Relaxed structures: Li2In2STe3

In Li2In2STe3, every In atom was replaced by Sc, Ga, Lu or Tl. Each began in the structure of Li2In2STe3, and the atoms and the lattice relaxed within its symmetry.

Li2In2STe3 (C2), relaxed in r2SCAN+D3(BJ)-ATM:
{"group": "C2", "cell": {"a": 13.572, "b": 6.324, "c": 6.184, "beta": 116.0}, "sites": [["In", "4c", 0.1223, 0.457, 0.3846], ["Li", "4c", 0.1086, 0.9997, 0.8264], ["S", "2b", 0, 0.2329, 0.5], ["Te", "2a", 0, 0.7244, 0], ["Te", "4c", 0.2495, 0.7169, 0.7705]]}

Li2Sc2STe3 (C2), relaxed in PBEsol:
{"group": "C2", "cell": {"a": 13.671, "b": 6.246, "c": 6.257, "beta": 117.18}, "sites": [["Li", "4c", 0.1107, 0.999, 0.8312], ["S", "2b", 0, 0.2383, 0.5], ["Sc", "4c", 0.1177, 0.4529, 0.3854], ["Te", "2a", 0, 0.7211, 0], ["Te", "4c", 0.25, 0.2206, 0.2434]]}

Li2Sc2STe3 (C2), relaxed in r2SCAN+D3(BJ)-ATM:
{"group": "C2", "cell": {"a": 13.786, "b": 6.261, "c": 6.274, "beta": 117.07}, "sites": [["Li", "4c", 0.1113, 0.9986, 0.8328], ["S", "2b", 0, 0.2373, 0.5], ["Sc", "4c", 0.1178, 0.4529, 0.3857], ["Te", "2a", 0, 0.7215, 0], ["Te", "4c", 0.25, 0.2214, 0.2436]]}

Li2Ga2STe3 (C2), relaxed in PBEsol:
{"group": "C2", "cell": {"a": 12.655, "b": 6.219, "c": 6.034, "beta": 116.49}, "sites": [["Ga", "4c", 0.1214, 0.4566, 0.3871], ["Li", "4c", 0.1062, 0.0031, 0.8287], ["S", "2b", 0, 0.2535, 0.5], ["Te", "2a", 0, 0.698, 0], ["Te", "4c", 0.2486, 0.7169, 0.7483]]}

Li2Ga2STe3 (C2), relaxed in r2SCAN+D3(BJ)-ATM:
{"group": "C2", "cell": {"a": 12.708, "b": 6.213, "c": 6.057, "beta": 116.68}, "sites": [["Ga", "4c", 0.1208, 0.4567, 0.3867], ["Li", "4c", 0.1074, 0.0023, 0.8297], ["S", "2b", 0, 0.2541, 0.5], ["Te", "2a", 0, 0.6982, 0], ["Te", "4c", 0.2492, 0.7171, 0.7459]]}

Li2Lu2STe3 (C2), relaxed in PBEsol:
{"group": "C2", "cell": {"a": 14.039, "b": 6.287, "c": 6.348, "beta": 116.15}, "sites": [["Li", "4c", 0.1108, 0.0033, 0.3894], ["Lu", "4c", 0.1191, 0.5491, 0.8516], ["S", "2b", 0, 0.7719, 0.5], ["Te", "2a", 0, 0.2662, 0], ["Te", "4c", 0.2498, 0.2762, 0.7295]]}

Li2Lu2STe3 (C2), relaxed in r2SCAN+D3(BJ)-ATM:
{"group": "C2", "cell": {"a": 14.134, "b": 6.314, "c": 6.377, "beta": 116.16}, "sites": [["Li", "4c", 0.1116, 0.0035, 0.3896], ["Lu", "4c", 0.1188, 0.5487, 0.8513], ["S", "2b", 0, 0.7724, 0.5], ["Te", "2a", 0, 0.2663, 0], ["Te", "4c", 0.2498, 0.2762, 0.7311]]}

Li2Tl2STe3 (C2), relaxed in PBEsol:
{"group": "C2", "cell": {"a": 13.766, "b": 6.362, "c": 6.126, "beta": 114.87}, "sites": [["Li", "4c", 0.1064, 0.0019, 0.8206], ["S", "2b", 0, 0.2263, 0.5], ["Te", "2a", 0, 0.7331, 0], ["Te", "4c", 0.2471, 0.714, 0.786], ["Tl", "4c", 0.1254, 0.4566, 0.3818]]}

Li2Tl2STe3 (C2), relaxed in r2SCAN+D3(BJ)-ATM:
{"group": "C2", "cell": {"a": 13.845, "b": 6.365, "c": 6.186, "beta": 115.39}, "sites": [["Li", "4c", 0.1073, 0.0006, 0.822], ["S", "2b", 0, 0.2251, 0.5], ["Te", "2a", 0, 0.7339, 0], ["Te", "4c", 0.2482, 0.7154, 0.7827], ["Tl", "4c", 0.1245, 0.4568, 0.3822]]}

Li2Sc2STe3 (C2), held on the lattice of Li2In2STe3, relaxed in r2SCAN:
{"group": "C2", "cell": {"a": 13.637, "b": 6.37, "c": 6.234, "beta": 116.05}, "sites": [["Li", "4c", 0.1111, 0.0001, 0.831], ["S", "2b", 0, 0.2385, 0.5], ["Sc", "4c", 0.118, 0.4556, 0.3849], ["Te", "2a", 0, 0.7188, 0], ["Te", "4c", 0.2498, 0.2179, 0.2438]]}

Li2Sc2STe3 (C2), held on the lattice of Li2In2STe3, relaxed in PBEsol:
{"group": "C2", "cell": {"a": 13.503, "b": 6.322, "c": 6.141, "beta": 115.67}, "sites": [["Li", "4c", 0.1103, 0.0004, 0.8282], ["S", "2b", 0, 0.238, 0.5], ["Sc", "4c", 0.1183, 0.4561, 0.3849], ["Te", "2a", 0, 0.7204, 0], ["Te", "4c", 0.2495, 0.2165, 0.2403]]}

Li2Sc2STe3 (C2), held on the lattice of Li2In2STe3, relaxed in r2SCAN+D3(BJ)-ATM:
{"group": "C2", "cell": {"a": 13.572, "b": 6.324, "c": 6.183, "beta": 116.0}, "sites": [["Li", "4c", 0.1109, 0.9997, 0.8303], ["S", "2b", 0, 0.2363, 0.5], ["Sc", "4c", 0.1181, 0.4556, 0.3849], ["Te", "2a", 0, 0.7218, 0], ["Te", "4c", 0.2497, 0.2179, 0.2408]]}
